Crystal record: SrZrCo4Ge4 (C2/m)

The starting structure is that of CeCo2Si2 (I4/mmm), with Si replaced by Ge and Ce replaced by equal parts of Sr and Zr in one ordered arrangement.

PBEsol: plane-wave DFT (GPAW), gave the structure
SevenNet-l3i5: machine-learned potential, relaxed for itself

Computing times, on virtual CPUs of a shared server
Method | k-points | One run
PBEsol (GPAW) | 9×9×5 | 4.3 min on 8 CPUs
SevenNet-l3i5 | n/a | 1.1 s on 1 CPU
One run is the wall time to compute the 10-atom cell from scratch, at fixed geometry with those k-points, plus any analysis of its bands, orbitals and charges, which differs between methods.

The density of states is a broadened average over interpolated bands, and can be 20% or more from the value at the Fermi level itself. The properties listed below are for a state with no moment on Co. The k-mesh alone can make changes of about 3% in the density of states, so its trend here is hardly resolved.

Formation energy (eV/atom): PBEsol gives −0.467, SevenNet-l3i5 gives −0.458
Volume per atom (Å³): PBEsol gives 15.36, SevenNet-l3i5 gives 15.91
Bulk modulus (GPa): SevenNet-l3i5 gives 122
Density of states at E_F (states/eV per atom): PBEsol gives 0.67

It has no band gap in PBEsol, and the states at the Fermi level are mainly Co d.

At 0 K, SevenNet-l3i5 finds no imaginary vibration in a supercell of 80 atoms.

data_SrZrCo4Ge4
_symmetry_space_group_name_H-M 'C2/m'
_symmetry_Int_Tables_number 12
_cell_length_a 10.815
_cell_length_b 3.901
_cell_length_c 7.79
_cell_angle_alpha 90
_cell_angle_beta 110.8
_cell_angle_gamma 90
loop_
_atom_site_label
_atom_site_fract_x
_atom_site_fract_y
_atom_site_fract_z
Co1 0.7477 0 0.13
Co2 0.2456 0 0.3793
Ge1 0.3677 0 0.1929
Ge2 0.6221 0 0.3214
Sr1 0 0 0
Zr1 0 0 0.5